Relaxed structures: Sn3Ge2SiN8

In Sn3Ge2SiN8, one Sn atom in 6 (6-fold site) was replaced by Ga, In or Sb. All runs used one cell of 28 atoms, in which the atoms and the lattice relaxed.

Ga substituting for Sn (6-fold site) in Sn3Ge2SiN8 (C2/m), 1 in 6, spin-polarized, relaxed in PBEsol (VASP):
{"group": "C2/m", "cell": {"a": 10.472, "b": 6.013, "c": 10.412, "beta": 109.34}, "sites": [["Ga", "2a", 0, 0, 0], ["Ge", "4e", 0.25, 0.25, 0], ["Ge", "4f", 0.25, 0.25, 0.5], ["N", "4i", 0.1376, 0, 0.8988], ["N", "4i", 0.1404, 0.5, 0.3952], ["N", "4i", 0.1445, 0, 0.3764], ["N", "4i", 0.1467, 0.5, 0.8761], ["N", "8j", 0.1386, 0.2185, 0.125], ["N", "8j", 0.1449, 0.2773, 0.6299], ["Si", "4i", 0.2457, 0, 0.247], ["Sn", "2d", 0, 0.5, 0.5], ["Sn", "4i", 0.0642, 0.5, 0.187], ["Sn", "4i", 0.0667, 0, 0.6924]]}

In substituting for Sn (6-fold site) in Sn3Ge2SiN8 (C2/m), 1 in 6, spin-polarized, relaxed in PBEsol (VASP):
{"group": "C2/m", "cell": {"a": 10.597, "b": 6.04, "c": 10.461, "beta": 109.05}, "sites": [["Ge", "4e", 0.25, 0.25, 0], ["Ge", "4f", 0.25, 0.25, 0.5], ["In", "2a", 0, 0, 0], ["N", "4i", 0.1417, 0.5, 0.3966], ["N", "4i", 0.1433, 0.5, 0.8762], ["N", "4i", 0.1453, 0, 0.8958], ["N", "4i", 0.1453, 0, 0.3759], ["N", "8j", 0.1425, 0.2779, 0.6277], ["N", "8j", 0.1485, 0.2238, 0.1313], ["Si", "4i", 0.249, 0.5, 0.75], ["Sn", "2d", 0, 0.5, 0.5], ["Sn", "4i", 0.0659, 0, 0.6901], ["Sn", "4i", 0.0675, 0.5, 0.1901]]}

Sb substituting for Sn (6-fold site) in Sn3Ge2SiN8 (C2/m), 1 in 6, relaxed in PBEsol (VASP):
{"group": "C2/m", "cell": {"a": 10.707, "b": 6.061, "c": 10.397, "beta": 109.53}, "sites": [["Ge", "4e", 0.25, 0.25, 0], ["Ge", "4f", 0.25, 0.25, 0.5], ["N", "4i", 0.1367, 0, 0.894], ["N", "4i", 0.1395, 0.5, 0.3945], ["N", "4i", 0.1482, 0, 0.3765], ["N", "4i", 0.1514, 0.5, 0.8773], ["N", "8j", 0.14, 0.2206, 0.1255], ["N", "8j", 0.1452, 0.2781, 0.6293], ["Sb", "2a", 0, 0, 0], ["Si", "4i", 0.2497, 0.5, 0.7482], ["Sn", "2d", 0, 0.5, 0.5], ["Sn", "4i", 0.0598, 0.5, 0.1866], ["Sn", "4i", 0.062, 0, 0.683]]}
